Relaxed structures: CdS

In CdS, every Cd atom was replaced by Hg or Pb. Each began in the structure of CdS, and the atoms and the lattice relaxed within its symmetry.

CdS (R3m), relaxed in BEEF-vdW (VASP):
{"group": "R3m", "cell": {"a": 4.226, "c": 51.69}, "sites": [["Cd", "3a", 0, 0, 0.1333], ["Cd", "3a", 0, 0, 0.2666], ["Cd", "3a", 0, 0, 0.4], ["Cd", "3a", 0, 0, 0.5333], ["Cd", "3a", 0, 0, 0], ["S", "3a", 0, 0, 0.0501], ["S", "3a", 0, 0, 0.1834], ["S", "3a", 0, 0, 0.3167], ["S", "3a", 0, 0, 0.4501], ["S", "3a", 0, 0, 0.5834]]}

CdS (R3m), relaxed in LDA (SIESTA):
{"group": "R3m", "cell": {"a": 4.087, "c": 49.92}, "sites": [["Cd", "3a", 0, 0, 0], ["Cd", "3a", 0, 0, 0.4667], ["Cd", "3a", 0, 0, 0.6], ["Cd", "3a", 0, 0, 0.7334], ["Cd", "3a", 0, 0, 0.8667], ["S", "3a", 0, 0, 0.4166], ["S", "3a", 0, 0, 0.5499], ["S", "3a", 0, 0, 0.6832], ["S", "3a", 0, 0, 0.8166], ["S", "3a", 0, 0, 0.9499]]}

HgS (R3m), relaxed in BEEF-vdW (VASP):
{"group": "R3m", "cell": {"a": 4.287, "c": 52.568}, "sites": [["Hg", "3a", 0, 0, 0], ["Hg", "3a", 0, 0, 0.4666], ["Hg", "3a", 0, 0, 0.6], ["Hg", "3a", 0, 0, 0.7333], ["Hg", "3a", 0, 0, 0.8666], ["S", "3a", 0, 0, 0.4166], ["S", "3a", 0, 0, 0.5499], ["S", "3a", 0, 0, 0.6833], ["S", "3a", 0, 0, 0.8166], ["S", "3a", 0, 0, 0.9499]]}

PbS (R3m), unstable to distortion according to a learned potential, relaxed in r2SCAN (VASP):
{"group": "R3m", "cell": {"a": 4.999, "c": 44.582}, "sites": [["Pb", "3a", 0, 0, 0.1272], ["Pb", "3a", 0, 0, 0.2607], ["Pb", "3a", 0, 0, 0.392], ["Pb", "3a", 0, 0, 0.5282], ["Pb", "3a", 0, 0, 0.9916], ["S", "3a", 0, 0, 0.0532], ["S", "3a", 0, 0, 0.1903], ["S", "3a", 0, 0, 0.3248], ["S", "3a", 0, 0, 0.4569], ["S", "3a", 0, 0, 0.5922]]}

PbS (R3m), unstable to distortion according to a learned potential, relaxed in PBEsol (VASP):
{"group": "R3m", "cell": {"a": 4.944, "c": 43.904}, "sites": [["Pb", "3a", 0, 0, 0.1265], ["Pb", "3a", 0, 0, 0.2601], ["Pb", "3a", 0, 0, 0.3917], ["Pb", "3a", 0, 0, 0.5279], ["Pb", "3a", 0, 0, 0.9909], ["S", "3a", 0, 0, 0.0539], ["S", "3a", 0, 0, 0.1907], ["S", "3a", 0, 0, 0.3249], ["S", "3a", 0, 0, 0.4574], ["S", "3a", 0, 0, 0.5931]]}

PbS (R3m), unstable to distortion according to a learned potential, relaxed in BEEF-vdW (VASP):
{"group": "R3m", "cell": {"a": 5.062, "c": 45.791}, "sites": [["Pb", "3a", 0, 0, 0.1278], ["Pb", "3a", 0, 0, 0.2609], ["Pb", "3a", 0, 0, 0.3928], ["Pb", "3a", 0, 0, 0.5284], ["Pb", "3a", 0, 0, 0.9931], ["S", "3a", 0, 0, 0.0538], ["S", "3a", 0, 0, 0.1898], ["S", "3a", 0, 0, 0.324], ["S", "3a", 0, 0, 0.4558], ["S", "3a", 0, 0, 0.5906]]}

PbS (R3m), unstable to distortion according to a learned potential, relaxed in LDA (SIESTA):
{"group": "R3m", "cell": {"a": 4.929, "c": 43.541}, "sites": [["Pb", "3a", 0, 0, 0.0105], ["Pb", "3a", 0, 0, 0.472], ["Pb", "3a", 0, 0, 0.6085], ["Pb", "3a", 0, 0, 0.7404], ["Pb", "3a", 0, 0, 0.8744], ["S", "3a", 0, 0, 0.4052], ["S", "3a", 0, 0, 0.5419], ["S", "3a", 0, 0, 0.6749], ["S", "3a", 0, 0, 0.809], ["S", "3a", 0, 0, 0.946]]}

HgS (R3m), held on the lattice of CdS, relaxed in BEEF-vdW (VASP):
{"group": "R3m", "cell": {"a": 4.226, "c": 51.689}, "sites": [["Hg", "3a", 0, 0, 0.1333], ["Hg", "3a", 0, 0, 0.2667], ["Hg", "3a", 0, 0, 0.4], ["Hg", "3a", 0, 0, 0.5334], ["Hg", "3a", 0, 0, 0.9999], ["S", "3a", 0, 0, 0.0501], ["S", "3a", 0, 0, 0.1835], ["S", "3a", 0, 0, 0.3167], ["S", "3a", 0, 0, 0.4501], ["S", "3a", 0, 0, 0.5835]]}

HgS (R3m), held on the lattice of CdS, relaxed in LDA (SIESTA):
{"group": "R3m", "cell": {"a": 4.087, "c": 49.919}, "sites": [["Hg", "3a", 0, 0, 0.0001], ["Hg", "3a", 0, 0, 0.4667], ["Hg", "3a", 0, 0, 0.6001], ["Hg", "3a", 0, 0, 0.7333], ["Hg", "3a", 0, 0, 0.8667], ["S", "3a", 0, 0, 0.4165], ["S", "3a", 0, 0, 0.5498], ["S", "3a", 0, 0, 0.6832], ["S", "3a", 0, 0, 0.8165], ["S", "3a", 0, 0, 0.9498]]}
